Relaxed structures: ZnGeN2

In ZnGeN2, a fraction x of the Ge atoms was replaced by Sn. Every composition used one cell of 16 atoms with 4 of these sites, and the atoms and the lattice relaxed.

Zn4SnGe3N8 (P1), relaxed in r2SCAN (VASP):
16
Lattice="5.5544 -0.0064 -0.002 -0.0075 6.5135 0.0008 -0.0019 0.0006 5.2621" pbc="T T T"
Zn 0.475 0.814 0.004
Sn 0.437 4.08 0.001
N 3.118 5.811 1.863
N 0.547 0.914 2.043
N 3.317 2.318 2.047
N 0.361 3.967 2.061
Ge 2.332 0.814 2.62
Ge 5.103 2.387 2.644
Zn 2.356 4.061 2.626
Zn 5.045 5.73 2.625
N 2.363 0.715 4.496
N 5.115 2.407 4.493
N 2.391 4.17 4.667
N 4.951 5.728 4.657
Ge 3.202 5.746 5.245
Zn 3.244 2.4 5.257

Zn4SnGe3N8 (P1), relaxed in PBEsol (VASP):
16
Lattice="5.5467 -0.0072 -0.0024 -0.0085 6.4926 0.0004 -0.0023 0.0003 5.2556" pbc="T T T"
Zn 0.477 0.813 0.005
Sn 0.438 4.068 0.001
N 3.117 5.785 1.866
N 0.542 0.904 2.036
N 3.308 2.315 2.039
N 0.366 3.96 2.063
Ge 2.327 0.811 2.618
Ge 5.093 2.378 2.638
Zn 2.352 4.045 2.622
Zn 5.036 5.708 2.621
N 2.356 0.719 4.496
N 5.103 2.394 4.49
N 4.946 5.716 4.645
N 2.39 4.151 4.654
Ge 3.198 5.727 5.24
Zn 3.238 2.395 5.251

Zn2SnGeN4 (Pc), relaxed in r2SCAN (VASP):
{"group": "Pc", "cell": {"a": 5.34, "b": 5.658, "c": 8.467, "beta": 129.04}, "sites": [["Ge", "2a", 0.3752, 0.3312, 0.8753], ["N", "2a", 0.0237, 0.1787, 0.6407], ["N", "2a", 0.2582, 0.3589, 0.3763], ["N", "2a", 0.4973, 0.1752, 0.1095], ["N", "2a", 0.7227, 0.3259, 0.8736], ["Sn", "2a", 0.1258, 0.1679, 0.1263], ["Zn", "2a", 0.6241, 0.175, 0.6239], ["Zn", "2a", 0.873, 0.3413, 0.3745]]}

Zn2SnGeN4 (Pc), relaxed in PBEsol (VASP):
{"group": "Pc", "cell": {"a": 5.332, "b": 5.647, "c": 8.446, "beta": 129.08}, "sites": [["Ge", "2a", 0.3752, 0.3316, 0.8753], ["N", "2a", 0.0215, 0.1797, 0.6397], ["N", "2a", 0.2581, 0.3581, 0.3773], ["N", "2a", 0.4993, 0.1744, 0.1105], ["N", "2a", 0.7227, 0.3268, 0.8727], ["Sn", "2a", 0.1259, 0.1675, 0.1263], ["Zn", "2a", 0.6241, 0.1747, 0.6239], ["Zn", "2a", 0.8732, 0.3413, 0.3743]]}

Zn4Sn3GeN8 (P1), relaxed in r2SCAN (VASP):
16
Lattice="5.7544 0.006 0.0014 0.0071 6.6682 -0.0032 0.0014 -0.0026 5.4048" pbc="T T T"
Sn 3.386 5.768 0.002
N 0.48 4.188 1.864
N 0.453 0.839 2.041
N 3.342 2.53 2.035
N 3.374 5.808 2.068
Sn 2.392 0.833 2.705
Sn 5.278 2.567 2.691
Zn 2.35 4.173 2.692
Zn 5.32 5.816 2.693
N 2.255 4.152 4.747
N 2.447 0.824 4.77
N 5.348 2.63 4.777
N 5.36 5.713 4.756
Zn 0.479 0.831 5.398
Zn 3.346 2.531 5.401
Ge 0.495 4.165 5.393

Zn4Sn3GeN8 (P1), relaxed in PBEsol (VASP):
16
Lattice="5.7422 0.0061 0.0009 0.0072 6.6454 -0.0031 0.0009 -0.0025 5.3955" pbc="T T T"
Sn 3.381 5.749 0
N 0.483 4.179 1.865
N 0.446 0.829 2.03
N 3.329 2.529 2.025
N 3.371 5.782 2.068
Sn 2.385 0.831 2.698
Sn 5.265 2.558 2.687
Zn 2.342 4.16 2.692
Zn 5.307 5.796 2.692
N 2.253 4.131 4.733
N 5.354 5.701 4.742
N 2.437 0.829 4.765
N 5.332 2.614 4.774
Zn 0.48 0.828 5.39
Zn 3.342 2.523 5.393
Ge 0.495 4.15 5.384

ZnSnN2 (Pna21), relaxed in r2SCAN (VASP):
{"group": "Pna2_1", "cell": {"a": 5.855, "b": 6.739, "c": 5.48}, "sites": [["N", "4a", 0.0803, 0.1244, 0.3737], ["N", "4a", 0.083, 0.6255, 0.3783], ["Sn", "4a", 0.0879, 0.6249, 0.9993], ["Zn", "4a", 0.0819, 0.125, 0.9987]]}
